Hexagonal LiCuSi from first principles

LiCuSi was built from ScCuSi (P-62m) by replacing Sc by Li.

We optimised the atoms and lattice with plane-wave PBE in VASP, keeping the symmetry. For comparison we relaxed it with the machine-learned potential SevenNet-0.

Computing times, on virtual CPUs of a shared server
Method | k-points | One run
PBE (VASP) | 6×6×9 | not given
r2SCAN (GPAW) | 6×6×9 | 1.7 min on 6 CPUs
SevenNet-0 | n/a | under 1 s on 1 CPU
One run is the wall time to compute the 9-atom cell from scratch, at fixed geometry with those k-points, plus any analysis of its bands, orbitals and charges, which differs between methods.

The density of states is a broadened average over interpolated bands, and can be 20% or more from the value at the Fermi level itself.

Property | PBE | SevenNet-0
Formation energy (eV/atom) | −0.109 | −0.139
Volume per atom (Å³) | 14.06 | 13.84
Bulk modulus (GPa) | n/a | 82
Density of states at E_F (states/eV per atom) | 0.33 | n/a
Shear modulus (GPa) | n/a | 25
Debye temperature from elasticity (K) | n/a | 349
Highest phonon at Γ (cm⁻¹) | n/a | 413

It has no band gap in PBE, and the states at the Fermi level are mainly Si p and Cu d.

At 0 K, local-orbital PBEsol in the program SIESTA finds no imaginary vibration at the zone centre.

The crystal is hexagonal (P-62m). Its primitive cell in extended XYZ format, in Å:
9
Lattice="6.0825 0 0 -3.0412 5.2676 0 0 0 3.9501" pbc="T T T"
Si 3.041 1.756 0
Si 0 3.512 0
Si 0 0 1.975
Li 1.35 2.338 1.975
Li 3.383 0 1.975
Li -1.691 2.93 1.975
Cu -0.734 1.271 0
Cu 1.468 0 0
Cu 2.307 3.996 0